Relaxed structures: GeSi15

In GeSi15, one Si atom in 30 (site 4 of 8) was replaced by B, P or In. All runs used one cell of 32 atoms, in which the atoms and the lattice relaxed.

GeSi15 (Amm2), relaxed in PBEsol (VASP):
{"group": "Amm2", "cell": {"a": 7.713, "b": 7.713, "c": 10.875}, "sites": [["Ge", "2a", 0, 0, 0.75], ["Si", "2a", 0, 0, 0.2501], ["Si", "2b", 0.5, 0, 0.2499], ["Si", "2b", 0.5, 0, 0.7499], ["Si", "4c", 0.25, 0, 0.1251], ["Si", "4c", 0.2535, 0, 0.6236], ["Si", "4d", 0, 0.2469, 0.3769], ["Si", "4e", 0.5, 0.2496, 0.8744], ["Si", "8f", 0.251, 0.25, 0]]}

B substituting for Si (site 4 of 8) in GeSi15 (Amm2), 1 in 30, relaxed in PBEsol (VASP):
32
Lattice="0 -7.6278 0.0009 7.6275 0 0 0 -0.0013 10.8002" pbc="T T T"
Si 1.913 -5.722 0.015
Si 5.714 -5.722 0.015
Si 1.934 -1.906 0.044
Si 5.694 -1.906 0.044
Si 1.955 -7.609 1.408
Si 5.672 -7.609 1.408
Si 1.984 -3.832 1.391
Si 5.643 -3.832 1.391
Si 0 -7.61 2.702
Ge 0 -3.831 2.702
Si 3.814 -7.43 2.866
Si 3.814 -4.012 2.869
B 3.814 -5.719 4.045
Si 3.814 -1.909 3.999
Si 0 -5.746 4.116
Si 0 -1.882 4.071
Si 2.111 -5.721 5.234
Si 5.517 -5.721 5.234
Si 1.933 -1.91 5.398
Si 5.695 -1.91 5.398
Si 1.953 -7.582 6.68
Si 5.675 -7.582 6.68
Si 1.926 -3.863 6.697
Si 5.701 -3.863 6.697
Ge 0 -7.611 8.057
Si 0 -3.833 8.057
Si 3.814 -3.814 8.086
Si 3.814 -0.003 8.087
Si 3.814 -5.724 9.444
Si 3.814 -1.906 9.447
Si 0 -5.697 9.469
Si 0 -1.932 9.472

P substituting for Si (site 4 of 8) in GeSi15 (Amm2), 1 in 30, relaxed in PBEsol (VASP):
32
Lattice="0 -7.7008 -0.0019 7.6995 0 0 0 0.0027 10.8247" pbc="T T T"
Si 1.946 -1.925 0.017
Si 5.754 -1.925 0.017
Si 1.949 -3.866 1.341
Si 5.751 -3.866 1.341
Si 1.921 -7.685 1.356
Si 5.779 -7.685 1.356
Si 3.85 -7.698 2.709
Si 3.85 -3.851 2.711
Ge 0 -3.841 2.705
Si 0 -0.005 2.706
Si 0 -5.799 4.053
P 3.85 -5.771 4.054
Si 0 -1.898 4.081
Si 3.85 -1.927 4.081
Si 1.933 -5.775 5.406
Si 5.766 -5.775 5.406
Si 1.926 -1.924 5.412
Si 5.774 -1.924 5.412
Si 1.97 -0.004 6.742
Si 5.729 -0.004 6.742
Si 1.94 -3.845 6.758
Si 5.76 -3.845 6.758
Ge 0 -7.684 8.1
Si 0 -3.86 8.103
Si 3.85 -3.847 8.124
Si 3.85 0.001 8.126
Si 3.85 -5.776 9.465
Si 0 -5.747 9.487
Si 0 -1.948 9.494
Si 3.85 -1.921 9.472
Si 1.932 -5.773 10.816
Si 5.768 -5.773 10.816

In substituting for Si (site 4 of 8) in GeSi15 (Amm2), 1 in 30, spin-polarized, relaxed in PBEsol (VASP):
32
Lattice="0 -7.735 -0.0005 7.7271 0 0 0 0.0007 11.0111" pbc="T T T"
Si 1.939 -5.802 0
Si 5.788 -5.802 0
Si 1.94 -3.844 1.332
Si 5.787 -3.844 1.332
Si 1.914 -0.024 1.348
Si 5.813 -0.024 1.348
Si 3.864 -3.759 2.641
Si 3.864 -0.113 2.639
Ge 0 -3.866 2.756
Si 0 -0.003 2.757
Si 0 -5.825 4.15
In 3.864 -5.803 4.118
Si 0 -1.91 4.148
Si 3.864 -1.938 4.118
Si 1.937 -1.932 5.501
Si 5.79 -1.932 5.501
Si 1.83 -5.797 5.622
Si 5.898 -5.797 5.622
Si 1.909 -3.845 6.912
Si 5.819 -3.845 6.912
Si 1.934 -0.016 6.894
Si 5.793 -0.016 6.894
Si 3.864 -3.865 8.258
Si 0 -3.844 8.293
Ge 0 -0.026 8.296
Si 3.864 0.001 8.257
Si 3.864 -5.803 9.628
Si 3.864 -1.929 9.629
Si 0 -5.778 9.653
Si 0 -1.96 9.657
Si 1.915 -1.932 10.978
Si 5.812 -1.932 10.978
